Relaxed structures: Zn4O3S

In Zn4O3S, every S atom was replaced by Se or Te. Each began in the structure of Zn4O3S, and the atoms and the lattice relaxed within its symmetry.

Zn4O3S (I-42m), relaxed in PBEsol (VASP):
{"group": "I-42m", "cell": {"a": 4.779, "c": 9.382}, "sites": [["O", "2a", 0, 0, 0], ["O", "4d", 0, 0.5, 0.25], ["S", "2b", 0, 0, 0.5], ["Zn", "8i", 0.224, 0.224, 0.8637]]}

Zn4O3S (I-42m), relaxed in SG4 (VASP):
{"group": "I-42m", "cell": {"a": 4.787, "c": 9.367}, "sites": [["O", "2a", 0, 0, 0], ["O", "4d", 0, 0.5, 0.25], ["S", "2b", 0, 0, 0.5], ["Zn", "8i", 0.2239, 0.2239, 0.8635]]}

Zn4O3S (I-42m), relaxed in r2SCAN (GPAW):
{"group": "I-42m", "cell": {"a": 4.775, "c": 9.371}, "sites": [["O", "2a", 0, 0, 0], ["O", "4d", 0, 0.5, 0.25], ["S", "2b", 0, 0, 0.5], ["Zn", "8i", 0.2233, 0.2233, 0.8634]]}

Zn4O3S (I-42m), relaxed in CAM-B3LYP (VASP):
{"group": "I-42m", "cell": {"a": 4.804, "c": 9.464}, "sites": [["O", "2a", 0, 0, 0], ["O", "4d", 0, 0.5, 0.25], ["S", "2b", 0, 0, 0.5], ["Zn", "8i", 0.2241, 0.2241, 0.864]]}

Zn4O3Se (I-42m), relaxed in PBEsol (VASP):
{"group": "I-42m", "cell": {"a": 4.874, "c": 9.379}, "sites": [["O", "2a", 0, 0, 0], ["O", "4d", 0, 0.5, 0.25], ["Se", "2b", 0, 0, 0.5], ["Zn", "8i", 0.2155, 0.2155, 0.8593]]}

Zn4O3Se (I-42m), relaxed in r2SCAN (GPAW):
{"group": "I-42m", "cell": {"a": 4.864, "c": 9.392}, "sites": [["O", "2a", 0, 0, 0], ["O", "4d", 0, 0.5, 0.25], ["Se", "2b", 0, 0, 0.5], ["Zn", "8i", 0.2153, 0.2153, 0.8593]]}

Zn4O3Se (I-42m), relaxed in HSE06 (VASP):
{"group": "I-42m", "cell": {"a": 4.908, "c": 9.439}, "sites": [["O", "2a", 0, 0, 0], ["O", "4d", 0, 0.5, 0.25], ["Se", "2b", 0, 0, 0.5], ["Zn", "8i", 0.2159, 0.2159, 0.8596]]}

Zn4O3Se (I-42m), relaxed in CAM-B3LYP (VASP):
{"group": "I-42m", "cell": {"a": 4.882, "c": 9.494}, "sites": [["O", "2a", 0, 0, 0], ["O", "4d", 0, 0.5, 0.25], ["Se", "2b", 0, 0, 0.5], ["Zn", "8i", 0.2167, 0.2167, 0.8604]]}

Zn4O3Te (I-42m), relaxed in PBEsol (VASP):
{"group": "I-42m", "cell": {"a": 5.055, "c": 9.247}, "sites": [["O", "2a", 0, 0, 0], ["O", "4d", 0, 0.5, 0.25], ["Te", "2b", 0, 0, 0.5], ["Zn", "8i", 0.2036, 0.2036, 0.852]]}

Zn4O3Te (I-42m), relaxed in SG4 (VASP):
{"group": "I-42m", "cell": {"a": 5.084, "c": 9.122}, "sites": [["O", "2a", 0, 0, 0], ["O", "4d", 0, 0.5, 0.25], ["Te", "2b", 0, 0, 0.5], ["Zn", "8i", 0.203, 0.203, 0.8508]]}

Zn4O3Te (I-42m), relaxed in r2SCAN (GPAW):
{"group": "I-42m", "cell": {"a": 5.033, "c": 9.348}, "sites": [["O", "2a", 0, 0, 0], ["O", "4d", 0, 0.5, 0.25], ["Te", "2b", 0, 0, 0.5], ["Zn", "8i", 0.2043, 0.2043, 0.853]]}

Zn4O3Te (I-42m), relaxed in HSE06 (VASP):
{"group": "I-42m", "cell": {"a": 5.084, "c": 9.358}, "sites": [["O", "2a", 0, 0, 0], ["O", "4d", 0, 0.5, 0.25], ["Te", "2b", 0, 0, 0.5], ["Zn", "8i", 0.2048, 0.2048, 0.853]]}

Zn4O3Te (I-42m), relaxed in CAM-B3LYP (VASP):
{"group": "I-42m", "cell": {"a": 5.038, "c": 9.543}, "sites": [["O", "2a", 0, 0, 0], ["O", "4d", 0, 0.5, 0.25], ["Te", "2b", 0, 0, 0.5], ["Zn", "8i", 0.2065, 0.2065, 0.8551]]}

Zn4O3Se (I-42m), held on the lattice of Zn4O3S, relaxed in PBEsol (VASP):
{"group": "I-42m", "cell": {"a": 4.779, "c": 9.382}, "sites": [["O", "2a", 0, 0, 0], ["O", "4d", 0, 0.5, 0.25], ["Se", "2b", 0, 0, 0.5], ["Zn", "8i", 0.2148, 0.2148, 0.8593]]}

Zn4O3Se (I-42m), held on the lattice of Zn4O3S, relaxed in r2SCAN (GPAW):
{"group": "I-42m", "cell": {"a": 4.775, "c": 9.371}, "sites": [["O", "2a", 0, 0, 0], ["O", "4d", 0, 0.5, 0.25], ["Se", "2b", 0, 0, 0.5], ["Zn", "8i", 0.2146, 0.2146, 0.8592]]}

Zn4O3Se (I-42m), held on the lattice of Zn4O3S, relaxed in HSE06 (VASP):
{"group": "I-42m", "cell": {"a": 4.815, "c": 9.436}, "sites": [["O", "2a", 0, 0, 0], ["O", "4d", 0, 0.5, 0.25], ["Se", "2b", 0, 0, 0.5], ["Zn", "8i", 0.2153, 0.2153, 0.8596]]}

Zn4O3Se (I-42m), held on the lattice of Zn4O3S, relaxed in CAM-B3LYP (VASP):
{"group": "I-42m", "cell": {"a": 4.805, "c": 9.462}, "sites": [["O", "2a", 0, 0, 0], ["O", "4d", 0, 0.5, 0.25], ["Se", "2b", 0, 0, 0.5], ["Zn", "8i", 0.2162, 0.2162, 0.8602]]}
